Computed properties of NaVOH3 (P-1)

This crystal was modelled from LiNbOH3 (P-1; itself made from LiVOF3 by substitution) by replacing Li by Na, then replacing Nb by V.

Structure relaxed by PBE in our DFT code. Also run on that structure: r2SCAN (our DFT code). Relaxed separately: the machine-learned potential PET-OMat-S.

Computing times, on virtual CPUs of a shared Intel Xeon (Granite Rapids) server
Method | k-points | One run
PBE (our DFT code) | 7×7×6 | 3.1 min on 2 CPUs
r2SCAN (our DFT code) | 7×7×6 | 2 min on 4 CPUs
HSE06 (our DFT code) | 4×4×3 | 6.2 min on 2 CPUs
PET-OMat-S | n/a | under 1 s on 1 CPU
One run is the wall time to compute the 12-atom cell from scratch, at fixed geometry with those k-points, plus any analysis of its bands, orbitals and charges, which differs between methods.

A machine-learned potential finds that this structure, once disturbed, distorts and gains at least 50 meV per atom. Bulk NaVOH3 was computed with parallel spins. At its relaxed geometry under PBE, the lower of two antiparallel starts ends about 30 meV per magnetic atom lower, so the moment, gap and stability given are not the ground state's.

The crystal is triclinic, P-1 (No. 2), with a = 4.746 Å, b = 5.101 Å, c = 5.591 Å, α = 77.7°, β = 89.7°, γ = 86.8°. Its sites are H 2i (0.751, 0.224, 0.115), 2i (0.414, 0.429, 0.313), 2i (0.096, 0.915, 0.312); Na 1g (0, 1/2, 1/2), 1f (1/2, 0, 1/2); O 2i (0.249, 0.263, 0.947); V 1a (0, 0, 0), 1e (1/2, 1/2, 0). V has 4 H at 1.76 to 1.81 and 2 O at 1.81 Å.

At 0 K, PET-OMat-S finds it unstable, with imaginary vibration at the zone centre (down to 153i cm⁻¹).

Property | Method and value
Band gap (eV) | PBE gives 0.00, r2SCAN gives 0.15
Formation energy (eV/atom) | PBE gives −0.547
Spin moment per atom (μB) | PBE gives 0.17, r2SCAN gives 0.17
Volume per atom (Å³) | PBE gives 11.01, PET-OMat-S gives 10.95
Bulk modulus (GPa) | PET-OMat-S gives 42

It has no band gap in PBE. Local-orbital WC in the program SIESTA has no result, as its relaxation didn't settle in 14 steps.